Relaxed structures: Rh2Co5

The amount of Ir in Rh2Co5 was varied, by putting it in place of one Co atom (site 1 of 3) in cells of 28 and 7 atoms. In each cell the atoms and the lattice relaxed.

Ir substituting for Co (site 1 of 3) in Rh2Co5 (R-3m), 5% Ir, spin-polarized, relaxed in PBEsol:
{"group": "R3m", "cell": {"a": 5.125, "c": 43.112}, "sites": [["Co", "3a", 0, 0, 0.3556], ["Co", "3a", 0, 0, 0.4998], ["Co", "3a", 0, 0, 0.645], ["Co", "3a", 0, 0, 0.7873], ["Co", "9b", 0.0002, 0.5001, 0.2118], ["Co", "9b", 0.001, 0.5005, 0.6447], ["Co", "9b", 0.0075, 0.5037, 0.4991], ["Co", "9b", 0.167, 0.3341, 0.6891], ["Co", "9b", 0.1671, 0.3342, 0.1211], ["Ir", "3a", 0, 0, 0.2122], ["Rh", "3a", 0, 0, 0.072], ["Rh", "3a", 0, 0, 0.9284], ["Rh", "9b", 0.0002, 0.5001, 0.0718], ["Rh", "9b", 0.1677, 0.3355, 0.2623]]}

Ir substituting for Co (site 1 of 3) in Rh2Co5 (R-3m), 5% Ir, spin-polarized, relaxed in r2SCAN:
{"group": "R3m", "cell": {"a": 5.18, "c": 43.611}, "sites": [["Co", "3a", 0, 0, 0.3558], ["Co", "3a", 0, 0, 0.4996], ["Co", "3a", 0, 0, 0.6451], ["Co", "3a", 0, 0, 0.7867], ["Co", "9b", 0.0019, 0.501, 0.2122], ["Co", "9b", 0.0028, 0.5014, 0.6445], ["Co", "9b", 0.0061, 0.5031, 0.499], ["Co", "9b", 0.1671, 0.3342, 0.6895], ["Co", "9b", 0.1672, 0.3343, 0.1206], ["Ir", "3a", 0, 0, 0.212], ["Rh", "3a", 0, 0, 0.0719], ["Rh", "3a", 0, 0, 0.9281], ["Rh", "9b", 0.0003, 0.5002, 0.0716], ["Rh", "9b", 0.1677, 0.3353, 0.2629]]}

Ir substituting for Co (site 1 of 3) in Rh2Co5 (R-3m), 20% Ir, spin-polarized, relaxed in PBEsol:
7
Lattice="-1.3014 2.2541 0 1.3014 2.2541 0 -1.3014 -0.7514 -14.4449" pbc="T T T"
Ir -1.301 2.254 -12.477
Rh -1.301 0.751 -10.222
Co 0 1.503 -8.131
Co -1.301 2.254 -6.234
Rh 0 3.005 -4.126
Co 0 1.503 -2.023
Co -1.301 2.254 -0.121

Ir substituting for Co (site 1 of 3) in Rh2Co5 (R-3m), 20% Ir, spin-polarized, relaxed in r2SCAN:
7
Lattice="-1.3111 2.2709 0 1.3111 2.2709 0 -1.3111 -0.757 -14.6165" pbc="T T T"
Ir -1.311 2.271 -12.62
Rh -1.311 0.757 -10.342
Co 0 1.514 -8.234
Co -1.311 2.271 -6.294
Rh 0 3.028 -4.176
Co 0 1.514 -2.061
Co -1.311 2.271 -0.123
